Relaxed structures: GaAl2BAs4

In GaAl2BAs4, one Ga atom in 4 was replaced by Si or Ge. All runs used one cell of 32 atoms, in which the atoms and the lattice relaxed.

Si substituting for Ga in GaAl2BAs4 (Pmm2), 1 in 4, relaxed in r2SCAN (our DFT code):
{"group": "Fmm2", "cell": {"a": 15.341, "b": 15.512, "c": 10.949}, "sites": [["Al", "16e", 0.1237, 0.1347, 0.2492], ["Al", "16e", 0.1252, 0.1331, 0.7498], ["As", "8c", 0, 0.1384, 0.8884], ["As", "8c", 0, 0.1401, 0.3859], ["As", "8d", 0.1216, 0, 0.1326], ["As", "8d", 0.1254, 0, 0.6358], ["As", "16e", 0.1249, 0.2495, 0.5993], ["As", "16e", 0.2497, 0.1385, 0.3842], ["B", "8b", 0.25, 0.25, 0.4957], ["B", "8c", 0, 0.2498, 0.4985], ["Ga", "4a", 0, 0, 0.4986], ["Ga", "8d", 0.2499, 0, 0.9992], ["Si", "4a", 0, 0, 0.9991]]}

Si substituting for Ga in GaAl2BAs4 (Pmm2), 1 in 4, relaxed in PBEsol (VASP):
{"group": "Fmm2", "cell": {"a": 15.292, "b": 15.475, "c": 10.969}, "sites": [["Al", "16e", 0.1238, 0.1355, 0.2491], ["Al", "16e", 0.1252, 0.1338, 0.7495], ["As", "8c", 0, 0.1385, 0.8889], ["As", "8c", 0, 0.1408, 0.3865], ["As", "8d", 0.1219, 0, 0.1336], ["As", "8d", 0.1254, 0, 0.6359], ["As", "16e", 0.125, 0.2496, 0.5975], ["As", "16e", 0.2498, 0.139, 0.3849], ["B", "8b", 0.25, 0.25, 0.496], ["B", "8c", 0, 0.2498, 0.999], ["Ga", "4a", 0, 0, 0.4982], ["Ga", "8d", 0.2498, 0, 0.999], ["Si", "4a", 0, 0, 0.9997]]}

Ge substituting for Ga in GaAl2BAs4 (Pmm2), 1 in 4, relaxed in r2SCAN (our DFT code):
{"group": "Fmm2", "cell": {"a": 15.296, "b": 15.613, "c": 11.006}, "sites": [["Al", "16e", 0.1242, 0.1342, 0.249], ["Al", "16e", 0.1259, 0.134, 0.7494], ["As", "8c", 0, 0.1373, 0.386], ["As", "8c", 0, 0.1459, 0.8833], ["As", "8d", 0.1245, 0, 0.1363], ["As", "8d", 0.1246, 0, 0.638], ["As", "16e", 0.1254, 0.2495, 0.5996], ["As", "16e", 0.2494, 0.1383, 0.3852], ["B", "8b", 0.25, 0.25, 0.4948], ["B", "8c", 0, 0.2469, 0.4963], ["Ga", "4a", 0, 0, 0.5006], ["Ga", "8d", 0.2493, 0, 0.5013], ["Ge", "4a", 0, 0, 0.9945]]}

Ge substituting for Ga in GaAl2BAs4 (Pmm2), 1 in 4, relaxed in PBEsol (VASP):
{"group": "Fmm2", "cell": {"a": 15.271, "b": 15.556, "c": 11.017}, "sites": [["Al", "16e", 0.1242, 0.1352, 0.249], ["Al", "16e", 0.126, 0.1345, 0.7491], ["As", "8c", 0, 0.1385, 0.3865], ["As", "8c", 0, 0.1451, 0.8841], ["As", "8d", 0.1246, 0, 0.6378], ["As", "8d", 0.1247, 0, 0.1369], ["As", "16e", 0.1254, 0.2496, 0.5977], ["As", "16e", 0.2494, 0.1388, 0.3859], ["B", "8b", 0.25, 0.25, 0.4953], ["B", "8c", 0, 0.2476, 0.4975], ["Ga", "4a", 0, 0, 0.4998], ["Ga", "8d", 0.2494, 0, 0.5009], ["Ge", "4a", 0, 0, 0.9954]]}
